Relaxed structures: GaAlO3

In GaAlO3, a fraction x of the Al atoms was replaced by In. Every composition used one cell of 10 atoms with 2 of these sites, and the atoms and the lattice relaxed.

GaAlO3 (Cm), relaxed in PBE:
{"group": "Cm", "cell": {"a": 12.219, "b": 3.009, "c": 5.77, "beta": 103.76}, "sites": [["Al", "2a", 0.0921, 0, 0.7969], ["Al", "2a", 0.1581, 0.5, 0.3139], ["Ga", "2a", 0.3422, 0, 0.6826], ["Ga", "2a", 0.4121, 0.5, 0.2062], ["O", "2a", 0.001, 0.5, 0.2617], ["O", "2a", 0.01, 0.5, 0.748], ["O", "2a", 0.1587, 0, 0.1087], ["O", "2a", 0.1695, 0, 0.562], ["O", "2a", 0.3219, 0.5, 0.429], ["O", "2a", 0.3343, 0.5, 0.8909]]}

GaInO3 (Cm), relaxed in PBE:
{"group": "Cm", "cell": {"a": 12.886, "b": 3.272, "c": 6.133, "beta": 101.3}, "sites": [["Ga", "2a", 0.0949, 0, 0.8018], ["Ga", "2a", 0.1578, 0.5, 0.3103], ["In", "2a", 0.3406, 0, 0.6642], ["In", "2a", 0.4193, 0.5, 0.1869], ["O", "2a", 0.0076, 0.5, 0.2971], ["O", "2a", 0.015, 0.5, 0.7754], ["O", "2a", 0.1546, 0, 0.112], ["O", "2a", 0.1665, 0, 0.5594], ["O", "2a", 0.3153, 0.5, 0.4133], ["O", "2a", 0.3283, 0.5, 0.8796]]}
